Relaxed structures: SrMnO3

In SrMnO3, every Mn atom was replaced by Ti, V or Cr. Each began in the structure of SrMnO3, and the atoms and the lattice relaxed within its symmetry.

SrMnO3 (Pm-3m), spin-polarized, relaxed in PBEsol (VASP):
{"group": "Pm-3m", "cell": {"a": 3.773}, "sites": [["Mn", "1a", 0, 0, 0], ["O", "3d", 0, 0, 0.5], ["Sr", "1b", 0.5, 0.5, 0.5]]}

SrMnO3 (Pm-3m), spin-polarized, relaxed in r2SCAN+rVV10 (VASP):
{"group": "Pm-3m", "cell": {"a": 3.79}, "sites": [["Mn", "1a", 0, 0, 0], ["O", "3d", 0, 0, 0.5], ["Sr", "1b", 0.5, 0.5, 0.5]]}

SrVO3 (Pm-3m), unstable to distortion according to a learned potential, relaxed in PBEsol (VASP):
{"group": "Pm-3m", "cell": {"a": 3.815}, "sites": [["O", "3d", 0, 0, 0.5], ["Sr", "1b", 0.5, 0.5, 0.5], ["V", "1a", 0, 0, 0]]}

SrCrO3 (Pm-3m), spin-polarized, relaxed in PBEsol (VASP):
{"group": "Pm-3m", "cell": {"a": 3.785}, "sites": [["Cr", "1a", 0, 0, 0], ["O", "3d", 0, 0, 0.5], ["Sr", "1b", 0.5, 0.5, 0.5]]}

SrCrO3 (Pm-3m), spin-polarized, relaxed in r2SCAN+rVV10 (VASP):
{"group": "Pm-3m", "cell": {"a": 3.812}, "sites": [["Cr", "1a", 0, 0, 0], ["O", "3d", 0, 0, 0.5], ["Sr", "1b", 0.5, 0.5, 0.5]]}

SrTiO3 (Pm-3m), held on the lattice of SrMnO3, relaxed in PBEsol (VASP):
{"group": "Pm-3m", "cell": {"a": 3.773}, "sites": [["O", "3d", 0, 0, 0.5], ["Sr", "1b", 0.5, 0.5, 0.5], ["Ti", "1a", 0, 0, 0]]}
